Trigonal Hf3ZrC2S2 from first principles

The starting structure is a calculated one from the Open Quantum Materials Database.

We optimised the atoms and lattice with plane-wave r2SCAN in VASP, keeping the symmetry. We then ran RPA@r2SCAN (VASP) on the result. For comparison we relaxed it with PBEsol (VASP).

Computing times, on virtual CPUs of a shared Intel Xeon server
Method | k-points | One run
r2SCAN (VASP) | 13×13×3 | not given
r2SCAN (GPAW) | 13×13×3 | 5.1 min on 8 CPUs
PBEsol (VASP) | 13×13×3 | not given
SCAN (VASP) | 13×13×3 | not given
SCAN+rVV10 (VASP) | 13×13×3 | not given
RPA@r2SCAN (VASP) | n/a | not given
One run is the wall time to compute the 8-atom cell from scratch, at fixed geometry with those k-points, plus any analysis of its bands, orbitals and charges, which differs between methods. The RPA's time for a cell covers about twenty starts of its program, on the primitive cell and several k-meshes, which count as one run.

The formation energy's elemental references include diamond-cubic C and the S8 molecule. The RPA's numerical error is about 5 meV per atom in a crystal with a clear gap and 15 in one without, or at times three times that, so it doesn't resolve smaller differences. The density of states is a broadened average over interpolated bands, and can be 20% or more from the value at the Fermi level itself.

The crystal is trigonal (P3m1). Its primitive cell in JSON:
{"lattice_angstrom": [[3.3858, 0.0, 0.0], [-1.6929, 2.9322, 0.0], [0.0, 0.0, 12.0541]], "species": ["C", "C", "S", "S", "Zr", "Hf", "Hf", "Hf"], "fractional": [[0.6667, 0.3333, 0.3979], [0.6667, 0.3333, 0.904], [0.0, 0.0, 0.645], [0.3333, 0.6667, 0.1499], [0.3333, 0.6667, 0.7988], [0.0, 0.0, 0.9997], [0.0, 0.0, 0.2992], [0.3333, 0.6667, 0.4973]]}

Property | r2SCAN | PBEsol | RPA@r2SCAN
Formation energy (eV/atom) | −1.562 | −1.475 | −1.517
Volume per atom (Å³) | 14.96 | 14.59 | n/a
Density of states at E_F (states/eV per atom) | 0.19 | 0.18 | n/a

It has no band gap in r2SCAN, and the states at the Fermi level are mainly Hf d and Zr d.

At 0 K, the machine-learned potential MACE-MPA-0 finds no imaginary vibration in a supercell of 32 atoms.